Relaxed structures: ReWS2Se2

A uniaxial stress strained ReWS2Se2 along [1-100]. Positive strain is tensile. Indices refer to the conventional cell of the ordered crystal (P-6m2). The atoms and the rest of the lattice relaxed, so that the only stress is the imposed one.

ReWS2Se2 (P-6m2), -2% uniaxial strain along [1-100], relaxed in PBE+D3(BJ) (GPAW):
{"group": "Amm2", "cell": {"a": 12.701, "b": 3.158, "c": 5.352}, "sites": [["Re", "2b", 0.5, 0, 0.3331], ["S", "4c", 0.1252, 0, 0.3354], ["Se", "4c", 0.3598, 0, 0.9978], ["W", "2a", 0, 0, 0.0006]]}

ReWS2Se2 (P-6m2), -1% uniaxial strain along [1-100], relaxed in PBE+D3(BJ) (GPAW):
{"group": "Amm2", "cell": {"a": 12.664, "b": 3.155, "c": 5.406}, "sites": [["Re", "2b", 0.5, 0, 0.3332], ["S", "4c", 0.1251, 0, 0.3343], ["Se", "4c", 0.3601, 0, 0.9989], ["W", "2a", 0, 0, 0.0003]]}

ReWS2Se2 (P-6m2), +1% uniaxial strain along [1-100], relaxed in PBE+D3(BJ) (GPAW):
{"group": "Amm2", "cell": {"a": 12.573, "b": 3.151, "c": 5.516}, "sites": [["Re", "2b", 0.5, 0, 0.6665], ["S", "4c", 0.1252, 0, 0.6677], ["Se", "4c", 0.3607, 0, 0.9989], ["W", "2a", 0, 0, 0.0004]]}

ReWS2Se2 (P-6m2), +2% uniaxial strain along [1-100], relaxed in PBE+D3(BJ) (GPAW):
{"group": "Amm2", "cell": {"a": 12.526, "b": 3.15, "c": 5.57}, "sites": [["Re", "2b", 0.5, 0, 0.6664], ["S", "4c", 0.1252, 0, 0.6686], ["Se", "4c", 0.361, 0, 0.9979], ["W", "2a", 0, 0, 0.0007]]}

ReWS2Se2 (P-6m2), +2% uniaxial strain along [1-100], other dimensions held, relaxed in PBE+D3(BJ) (GPAW):
{"group": "Amm2", "cell": {"a": 12.613, "b": 3.153, "c": 5.57}, "sites": [["Re", "2b", 0.5, 0, 0.6662], ["S", "4c", 0.1244, 0, 0.6687], ["Se", "4c", 0.3619, 0, 0.9978], ["W", "2a", 0, 0, 0.0008]]}
